Relaxed structures: Zr2SiGe

Films of Zr2SiGe with (100) faces were cut to different thicknesses. Each has the bulk's composition, and bare surfaces. Indices refer to the conventional cell of the ordered crystal (Pmn21). The in-plane lattice was held at the bulk's, and all atoms relaxed.

The (100) surface of Zr2SiGe (Pmn21), 3.8 Å film, relaxed in PBEsol (GPAW):
8
Lattice="6.9875 0 0 0 5.3204 0 0 0 14.912" pbc="T T F"
Ge 4.978 3.217 6.297
Si 1.482 4.765 6.464
Zr 3.978 0.605 6.658
Zr 0.541 2.054 6.668
Zr 6.447 4.714 8.244
Zr 3.01 3.265 8.254
Si 5.506 2.104 8.448
Ge 2.01 0.557 8.615
